Relaxed structures: Pd

A uniaxial stress strained pure Pd along [110]. Positive strain is tensile. The atoms and the rest of the lattice relaxed, so that the only stress is the imposed one.

Pd (Fm-3m), +1.2% uniaxial strain along [110], relaxed in r2SCAN (our DFT code):
{"group": "Immm", "cell": {"a": 2.765, "b": 2.797, "c": 3.871}, "sites": [["Pd", "2a", 0, 0, 0]]}

Pd (Fm-3m), +1.2% uniaxial strain along [110], relaxed in PBEsol (our DFT code):
{"group": "Immm", "cell": {"a": 2.741, "b": 2.774, "c": 3.841}, "sites": [["Pd", "2a", 0, 0, 0]]}

Pd (Fm-3m), +1.2% uniaxial strain along [110], relaxed in AM05 (VASP):
{"group": "Immm", "cell": {"a": 2.737, "b": 2.769, "c": 3.835}, "sites": [["Pd", "2a", 0, 0, 0]]}

Pd (Fm-3m), +1.2% uniaxial strain along [110], relaxed in rSCAN (VASP):
{"group": "Immm", "cell": {"a": 2.767, "b": 2.798, "c": 3.868}, "sites": [["Pd", "2a", 0, 0, 0]]}

Pd (Fm-3m), +1.2% uniaxial strain along [110], relaxed in LDA (SIESTA):
{"group": "Immm", "cell": {"a": 2.714, "b": 2.744, "c": 3.798}, "sites": [["Pd", "2a", 0, 0, 0]]}

Pd (Fm-3m), +2.4% uniaxial strain along [110], relaxed in r2SCAN (our DFT code):
{"group": "Immm", "cell": {"a": 2.768, "b": 2.83, "c": 3.828}, "sites": [["Pd", "2a", 0, 0, 0]]}

Pd (Fm-3m), +2.4% uniaxial strain along [110], relaxed in PBEsol (our DFT code):
{"group": "Immm", "cell": {"a": 2.742, "b": 2.807, "c": 3.804}, "sites": [["Pd", "2a", 0, 0, 0]]}

Pd (Fm-3m), +2.4% uniaxial strain along [110], relaxed in AM05 (VASP):
{"group": "Immm", "cell": {"a": 2.738, "b": 2.802, "c": 3.797}, "sites": [["Pd", "2a", 0, 0, 0]]}

Pd (Fm-3m), +2.4% uniaxial strain along [110], relaxed in rSCAN (VASP):
{"group": "Immm", "cell": {"a": 2.771, "b": 2.831, "c": 3.825}, "sites": [["Pd", "2a", 0, 0, 0]]}

Pd (Fm-3m), +2.4% uniaxial strain along [110], relaxed in LDA (SIESTA):
{"group": "Immm", "cell": {"a": 2.72, "b": 2.777, "c": 3.75}, "sites": [["Pd", "2a", 0, 0, 0]]}

Pd (Fm-3m), +3.6% uniaxial strain along [110], relaxed in r2SCAN (our DFT code):
{"group": "Immm", "cell": {"a": 2.776, "b": 2.863, "c": 3.78}, "sites": [["Pd", "2a", 0, 0, 0]]}

Pd (Fm-3m), +3.6% uniaxial strain along [110], relaxed in PBEsol (our DFT code):
{"group": "Immm", "cell": {"a": 2.745, "b": 2.84, "c": 3.763}, "sites": [["Pd", "2a", 0, 0, 0]]}

Pd (Fm-3m), +3.6% uniaxial strain along [110], relaxed in AM05 (VASP):
{"group": "Immm", "cell": {"a": 2.741, "b": 2.835, "c": 3.756}, "sites": [["Pd", "2a", 0, 0, 0]]}

Pd (Fm-3m), +3.6% uniaxial strain along [110], relaxed in rSCAN (VASP):
{"group": "Immm", "cell": {"a": 2.776, "b": 2.864, "c": 3.78}, "sites": [["Pd", "2a", 0, 0, 0]]}

Pd (Fm-3m), +3.6% uniaxial strain along [110], other dimensions held, relaxed in r2SCAN (our DFT code):
{"group": "Immm", "cell": {"a": 2.764, "b": 2.863, "c": 3.908}, "sites": [["Pd", "2a", 0, 0, 0]]}

Pd (Fm-3m), +3.6% uniaxial strain along [110], other dimensions held, relaxed in rSCAN (VASP):
{"group": "Immm", "cell": {"a": 2.764, "b": 2.864, "c": 3.909}, "sites": [["Pd", "2a", 0, 0, 0]]}
